Relaxed structures: TaMoN2

In TaMoN2, every Mo atom was replaced by Ti, V or Ru. Each began in the structure of TaMoN2, and the atoms and the lattice relaxed within its symmetry.

TaMoN2 (Pmma), relaxed in PBEsol (our DFT code):
{"group": "Pmma", "cell": {"a": 5.733, "b": 2.888, "c": 4.926}, "sites": [["Mo", "2d", 0, 0.5, 0.5], ["N", "2e", 0.25, 0, 0.6646], ["N", "2f", 0.25, 0.5, 0.1624], ["Ta", "2a", 0, 0, 0]]}

TaMoN2 (Pmma), relaxed in optB86b-vdW (VASP):
{"group": "Pmma", "cell": {"a": 5.772, "b": 2.907, "c": 4.954}, "sites": [["Mo", "2d", 0, 0.5, 0.5], ["N", "2e", 0.25, 0, 0.6647], ["N", "2f", 0.25, 0.5, 0.1618], ["Ta", "2a", 0, 0, 0]]}

TaMoN2 (Pmma), relaxed in r2SCAN (our DFT code):
{"group": "Pmma", "cell": {"a": 5.762, "b": 2.912, "c": 4.942}, "sites": [["Mo", "2d", 0, 0.5, 0.5], ["N", "2e", 0.25, 0, 0.6655], ["N", "2f", 0.25, 0.5, 0.1594], ["Ta", "2a", 0, 0, 0]]}

TaTiN2 (Pmma), relaxed in optB86b-vdW (VASP):
{"group": "Pmma", "cell": {"a": 5.602, "b": 2.915, "c": 5.063}, "sites": [["N", "2e", 0.25, 0, 0.6651], ["N", "2f", 0.25, 0.5, 0.1716], ["Ta", "2a", 0, 0, 0], ["Ti", "2d", 0, 0.5, 0.5]]}

TaTiN2 (Pmma), relaxed in r2SCAN (our DFT code):
{"group": "Pmma", "cell": {"a": 5.574, "b": 2.919, "c": 5.076}, "sites": [["N", "2e", 0.25, 0, 0.666], ["N", "2f", 0.25, 0.5, 0.1713], ["Ta", "2a", 0, 0, 0], ["Ti", "2d", 0, 0.5, 0.5]]}

TaVN2 (Pmma), relaxed in optB86b-vdW (VASP):
{"group": "Pmma", "cell": {"a": 5.616, "b": 2.853, "c": 4.878}, "sites": [["N", "2e", 0.25, 0, 0.6572], ["N", "2f", 0.25, 0.5, 0.1773], ["Ta", "2a", 0, 0, 0], ["V", "2d", 0, 0.5, 0.5]]}

TaVN2 (Pmma), relaxed in r2SCAN (our DFT code):
{"group": "Pmma", "cell": {"a": 5.596, "b": 2.86, "c": 4.873}, "sites": [["N", "2e", 0.25, 0, 0.6581], ["N", "2f", 0.25, 0.5, 0.1754], ["Ta", "2a", 0, 0, 0], ["V", "2d", 0, 0.5, 0.5]]}

TaRuN2 (Pmma), unstable to distortion according to a learned potential, relaxed in optB86b-vdW (VASP):
{"group": "Pmma", "cell": {"a": 5.784, "b": 2.886, "c": 4.895}, "sites": [["N", "2e", 0.25, 0, 0.6657], ["N", "2f", 0.25, 0.5, 0.1551], ["Ru", "2d", 0, 0.5, 0.5], ["Ta", "2a", 0, 0, 0]]}

TaRuN2 (Pmma), unstable to distortion according to a learned potential, relaxed in r2SCAN (our DFT code):
{"group": "Pmma", "cell": {"a": 5.756, "b": 2.893, "c": 4.891}, "sites": [["N", "2e", 0.25, 0, 0.6675], ["N", "2f", 0.25, 0.5, 0.1562], ["Ru", "2d", 0, 0.5, 0.5], ["Ta", "2a", 0, 0, 0]]}

TaTiN2 (Pmma), held on the lattice of TaMoN2, relaxed in PBEsol (our DFT code):
{"group": "Pmma", "cell": {"a": 5.733, "b": 2.888, "c": 4.926}, "sites": [["N", "2e", 0.25, 0, 0.6642], ["N", "2f", 0.25, 0.5, 0.1685], ["Ta", "2a", 0, 0, 0], ["Ti", "2d", 0, 0.5, 0.5]]}

TaTiN2 (Pmma), held on the lattice of TaMoN2, relaxed in optB86b-vdW (VASP):
{"group": "Pmma", "cell": {"a": 5.772, "b": 2.907, "c": 4.955}, "sites": [["N", "2e", 0.25, 0, 0.6642], ["N", "2f", 0.25, 0.5, 0.1686], ["Ta", "2a", 0, 0, 0], ["Ti", "2d", 0, 0.5, 0.5]]}

TaTiN2 (Pmma), held on the lattice of TaMoN2, relaxed in r2SCAN (our DFT code):
{"group": "Pmma", "cell": {"a": 5.762, "b": 2.912, "c": 4.942}, "sites": [["N", "2e", 0.25, 0, 0.6646], ["N", "2f", 0.25, 0.5, 0.1677], ["Ta", "2a", 0, 0, 0], ["Ti", "2d", 0, 0.5, 0.5]]}
